Hexagonal TaZrSe2 from first principles

This crystal was modelled from TaSnSe2 (P63/mmc) by replacing Sn by Zr.

Structure relaxed by r2SCAN in our DFT code. Relaxed separately: the hybrid HSE06 (our DFT code), PBEsol (our DFT code) and the machine-learned potential SevenNet-l3i5.

Computing times, on virtual CPUs of a shared AMD EPYC server
Method | k-points | One run
r2SCAN (our DFT code) | 14×14×2 | 52 s on 1 CPU
r2SCAN (VASP) | 14×14×2 | not given
PBEsol (our DFT code) | 14×14×2 | 32 s on 1 CPU
r2SCAN+SOC (our DFT code) | 14×14×2 | 71 s on 2 CPUs
HSE06 (our DFT code) | 11×11×2 | 45 s on 6 CPUs
HISS (our DFT code) | 11×11×2 | 40 s on 8 CPUs
SevenNet-l3i5 | n/a | under 1 s on 1 CPU
One run is the wall time to compute the 8-atom cell from scratch, at fixed geometry with those k-points, plus any analysis of its bands, orbitals and charges, which differs between methods.

A machine-learned potential finds that this structure, once disturbed, distorts and gains at least 174 meV per atom. HSE06 tends to make a metal's bands too wide and its moments too large, so a GGA is often nearer to measurement. The density of states is a broadened average over interpolated bands, and can be 20% or more from the value at the Fermi level itself.

The crystal is hexagonal (P63/mmc). Its primitive cell in extended XYZ format, in Å:
8
Lattice="3.3764 0 0 -1.6882 2.9241 0 0 0 17.6703" pbc="T T T"
Se 0 0 2.718
Se 0 0 14.952
Se 0 0 11.553
Se 0 0 6.117
Zr 0 0 0
Zr 0 0 8.835
Ta 0 1.949 4.418
Ta 1.688 0.975 13.253

Property | r2SCAN | HSE06 | PBEsol | SevenNet-l3i5
Formation energy (eV/atom) | −0.613 | −0.608 | −0.571 | −0.552
Volume per atom (Å³) | 21.81 | 21.52 | 20.87 | 22.63
Bulk modulus (GPa) | 98 | 100 | 103 | 104
Density of states at E_F (states/eV per atom) | 1.05 | 0.90 | 0.95 | n/a
Shear modulus (GPa) | 34 | 31 | 30 | 31
Highest phonon at Γ (cm⁻¹) | n/a | 297 | 292 | 274

It has no band gap in r2SCAN, and the states at the Fermi level are mainly Zr d. It has none in HSE06 or HISS either.

At 0 K, PBEsol finds no imaginary vibration at the zone centre, though local-orbital rev-vdW-DF2 in the program CP2K finds a vibration that is very soft or unstable.